Relaxed structures: Hf2InC

One point defect at a time was put into Hf2InC: C vacancy; Hf vacancy. The perfect cell has 32 atoms. Its lattice was held, and the atoms relaxed.

A neutral C vacancy in Hf2InC (P63/mmc), 32-atom cell, relaxed in PBEsol (VASP):
{"group": "P-3m1", "cell": {"a": 6.574, "c": 14.698}, "sites": [["C", "1a", 0, 0, 0], ["C", "3e", 0, 0.5, 0], ["C", "3f", 0, 0.5, 0.5], ["Hf", "2d", "1/3", "2/3", 0.5829], ["Hf", "2d", "1/3", "2/3", 0.9176], ["Hf", "6i", 0.1666, 0.3333, 0.0823], ["Hf", "6i", 0.1723, 0.3445, 0.4161], ["In", "2d", "1/3", "2/3", 0.249], ["In", "6i", 0.1661, 0.3321, 0.7501]]}

A neutral Hf vacancy in Hf2InC (P63/mmc), 32-atom cell, relaxed in r2SCAN (VASP):
{"group": "P3m1", "cell": {"a": 6.619, "c": 14.78}, "sites": [["C", "1c", "2/3", "1/3", 0.0009], ["C", "1c", "2/3", "1/3", 0.5032], ["C", "3d", 0.1668, 0.3336, 0.0007], ["C", "3d", 0.1746, 0.3491, 0.4951], ["Hf", "1a", 0, 0, 0.9182], ["Hf", "1b", "1/3", "2/3", 0.0833], ["Hf", "1b", "1/3", "2/3", 0.4123], ["Hf", "3d", 0.0072, 0.5036, 0.582], ["Hf", "3d", 0.3237, 0.1619, 0.4227], ["Hf", "3d", 0.3336, 0.1668, 0.0827], ["Hf", "3d", 0.5003, 0.0006, 0.9181], ["In", "1a", 0, 0, 0.2515], ["In", "1b", "1/3", "2/3", 0.7507], ["In", "3d", 0.3327, 0.1663, 0.7475], ["In", "3d", 0.5032, 0.0063, 0.2504]]}

A neutral Hf vacancy in Hf2InC (P63/mmc), 32-atom cell, relaxed in PBEsol (VASP):
{"group": "P3m1", "cell": {"a": 6.574, "c": 14.698}, "sites": [["C", "1a", 0, 0, 0.0007], ["C", "1a", 0, 0, 0.5029], ["C", "3d", 0.5002, 0.0003, 0.0007], ["C", "3d", 0.5074, 0.0148, 0.4957], ["Hf", "1b", "1/3", "2/3", 0.918], ["Hf", "1c", "2/3", "1/3", 0.0835], ["Hf", "1c", "2/3", "1/3", 0.4122], ["Hf", "3d", 0.1665, 0.333, 0.0829], ["Hf", "3d", 0.1712, 0.3423, 0.4222], ["Hf", "3d", 0.3331, 0.1666, 0.9178], ["Hf", "3d", 0.3402, 0.1701, 0.5819], ["In", "1b", "1/3", "2/3", 0.2514], ["In", "1c", "2/3", "1/3", 0.7505], ["In", "3d", 0.1669, 0.3339, 0.7478], ["In", "3d", 0.3272, 0.1636, 0.2504]]}
